Computed properties of In3Al2B3N8 (Pmm2)

In3Al2B3N8 was built from Ga3Al2B3N8 (Pmm2; itself made from BN by substitution) by replacing Ga by In.

How was it computed?
We optimised the atoms and lattice with plane-wave PBE+D3(BJ) in VASP, keeping the symmetry.

Computing times, on virtual CPUs of a shared server
Method | k-points | One run
PBE+D3(BJ) (VASP) | 12×5×3 | 3.4 min on 2 CPUs
One run is the wall time to compute the 16-atom cell from scratch, at fixed geometry with those k-points, plus any analysis of its bands, orbitals and charges, which differs between methods.

A machine-learned potential finds that this structure, once disturbed, distorts and gains at least 332 meV per atom.

Where are the atoms?
The crystal is orthorhombic (Pmm2). Its primitive cell in POSCAR format:
In3Al2B3N8
1.0
2.9067 0 0
0 6.5758 0
0 0 11.0929
B N Al In
3 8 2 3
Direct
0 0 0.5741
0.5 0.5 0.6902
0.5 0 0.7668
0 0 0.2015
0.5 0.5 0.0594
0.5 0 0.514
0 0.5 0.3126
0 0 0.7032
0.5 0.5 0.5623
0.5 0 0.8938
0 0.5 0.7487
0.5 0.5 0.2187
0 0.5 0.4733
0 0.5 0.9315
0 0 0.0222
0.5 0 0.3279

Al has 3 N at 1.76 to 1.79 Å; In has 3 N at 1.99 to 2.06 Å; B has 3 N at 1.41 to 1.62 Å.

What does the calculation predict?
Property | PBE+D3(BJ)
Band gap (eV) | 0.09
Formation energy (eV/atom) | −0.178
Volume per atom (Å³) | 13.25

The PBE+D3(BJ) gap is so narrow that the bands may be crossed or inverted. The hybrid HSE06@PBE in the program GPAW has no result, as it needs a gap in the underlying bands, and they have none.